Crystal record: Na2SnGeBr6 (R3)

This crystal was built from Ag2SnGeBr6 (R3) by replacing Ag by Na.

Structure relaxed by PBEsol in our DFT code. Also run on that structure: the hybrid HSE06 (VASP). Relaxed separately: the machine-learned potential MACE-MPA-0+D3(BJ).

Computing times, on virtual CPUs of a shared AMD EPYC server
Method | k-points | One run
PBEsol (our DFT code) | 4×4×4 | 26 s on 1 CPU
SCAN+rVV10 (VASP) | 4×4×4 | not given
r2SCAN (our DFT code) | 4×4×4 | 28 s on 1 CPU
HSE06 (VASP) | 2×2×2 | not given
Hartree-Fock (our DFT code) | 2×2×2 | 69 s on 1 CPU
MACE-MPA-0+D3(BJ) | n/a | under 1 s on 1 CPU
One run is the wall time to compute the 10-atom cell from scratch, at fixed geometry with those k-points, plus any analysis of its bands, orbitals and charges, which differs between methods.

The formation energy's elemental references include the Br2 molecule. A review of the runs doubts the band gap, volume per atom and formation energy from r2SCAN (our DFT code), as the cell's symmetry or starting geometry may have kept it from a lower structure.

The crystal is trigonal (R3). Its primitive cell in POSCAR format:
Na2SnGeBr6
1.0
-6.5461 -2.1237 3.6784
-6.5461 4.2474 0
-6.5461 -2.1237 -3.6784
Ge Br Na Sn
1 6 2 1
Direct
0.3168 0.3168 0.3168
0.2006 0.5841 0.9268
0.5841 0.9268 0.2006
0.9268 0.2006 0.5841
0.4082 0.1033 0.6892
0.1033 0.6892 0.4082
0.6892 0.4082 0.1033
0.005 0.005 0.005
0.5096 0.5096 0.5096
0.8132 0.8132 0.8132

Property | Method and value
Band gap (eV) | PBEsol gives 1.68, HSE06 gives 2.36
Formation energy (eV/atom) | PBEsol gives −1.143, MACE-MPA-0+D3(BJ) gives −1.293
Volume per atom (Å³) | PBEsol gives 30.68, MACE-MPA-0+D3(BJ) gives 30.62
Bulk modulus (GPa) | PBEsol gives 15, MACE-MPA-0+D3(BJ) gives 24

In PBEsol the gap is nearly direct; the valence edge is mainly Br p; the conduction edge is mainly Sn p and Ge p. Hartree-Fock typically makes a semiconductor's gap 5.9 eV too wide. Hartree-Fock in our DFT code disagrees on the band gap, giving 7.46 eV.

At 0 K, PBEsol finds no imaginary vibration at the zone centre, though r2SCAN in our DFT code finds it unstable, with imaginary vibration at the zone centre (down to 68i cm⁻¹).